Relaxed structures: RuNi

Films of RuNi with (110) faces were cut to different thicknesses. Each has the bulk's composition, and bare surfaces. Indices refer to the conventional cell of the ordered crystal (P4/mmm). On the cubic axes of the simpler crystal in which Ni and Ru aren't told apart, (110) is of the type {100}. The in-plane lattice was held at the bulk's, and all atoms relaxed.

The (110) surface of RuNi (P4/mmm), 7.3 Å film, relaxed in r2SCAN (VASP):
8
Lattice="3.6378 0 0 0 3.6449 0 0 0 18.438" pbc="T T F"
Ni 1.819 0 6.554
Ru 0 1.822 6.556
Ru 0 0 8.218
Ni 1.819 1.822 8.327
Ni 1.819 0 10.111
Ru 0 1.822 10.22
Ru 0 0 11.882
Ni 1.819 1.822 11.884

The (110) surface of RuNi (P4/mmm), 7.3 Å film, relaxed in PBEsol (VASP):
8
Lattice="3.6224 0 0 0 3.6265 0 0 0 18.438" pbc="T T F"
Ni 1.811 0 6.568
Ru 0 1.813 6.566
Ru 0 0 8.231
Ni 1.811 1.813 8.328
Ni 1.811 0 10.11
Ru 0 1.813 10.207
Ru 0 0 11.872
Ni 1.811 1.813 11.87

The (110) surface of RuNi (P4/mmm), 9.1 Å film, relaxed in r2SCAN (VASP):
10
Lattice="3.6378 0 0 0 3.6449 0 0 0 20.2507" pbc="T T F"
Ru 0 1.822 6.545
Ni 1.819 0 6.571
Ru 0 0 8.249
Ni 1.819 1.822 8.319
Ni 1.819 0 10.125
Ru 0 1.822 10.125
Ni 1.819 1.822 11.932
Ru 0 0 12.002
Ni 1.819 0 13.68
Ru 0 1.822 13.706

The (110) surface of RuNi (P4/mmm), 9.1 Å film, relaxed in PBEsol (VASP):
10
Lattice="3.6224 0 0 0 3.6265 0 0 0 20.2507" pbc="T T F"
Ni 1.811 0 6.586
Ru 0 1.813 6.562
Ru 0 0 8.262
Ni 1.811 1.813 8.326
Ni 1.811 0 10.125
Ru 0 1.813 10.125
Ni 1.811 1.813 11.924
Ru 0 0 11.989
Ni 1.811 0 13.665
Ru 0 1.813 13.689
